Relaxed structures: GeSSe

Sheets with different numbers of (0001) layers were taken from layered GeSSe, stacked as in the bulk. Indices refer to the conventional cell of the ordered crystal (P3m1). Each sheet stands free in vacuum, and its atoms and in-plane lattice relaxed.

GeSSe (P3m1), relaxed in PBE+D3(BJ) (GPAW):
{"group": "P3m1", "cell": {"a": 3.504, "c": 11.614}, "sites": [["Ge", "1a", 0, 0, 0.1152], ["Ge", "1c", "2/3", "1/3", 0.635], ["S", "1a", 0, 0, 0.7535], ["S", "1b", "1/3", "2/3", 0.9964], ["Se", "1b", "1/3", "2/3", 0.5026], ["Se", "1c", "2/3", "1/3", 0.2473]]}

A sheet of GeSSe (P3m1), 2 layers, relaxed in PBE+D3(BJ) (GPAW):
6
Lattice="3.4955 0 0 -1.7477 3.0272 0 0 0 21.8163" pbc="T T F"
S 0 2.018 6.48
Ge 0 0 7.86
Se 1.748 1.009 9.404
Se 0 2.018 12.407
Ge 1.748 1.009 13.961
S 0 0 15.339

A sheet of GeSSe (P3m1), 3 layers, relaxed in PBE+D3(BJ) (GPAW):
9
Lattice="3.5 0 0 -1.75 3.0311 0 0 0 27.5837" pbc="T T F"
S 0 2.021 6.485
Ge 0 0 7.865
Se 1.75 1.01 9.405
Se 0 2.021 12.399
Ge 1.75 1.01 13.943
S 0 0 15.319
S 0 2.021 18.18
Ge 0 0 19.561
Se 1.75 1.01 21.098
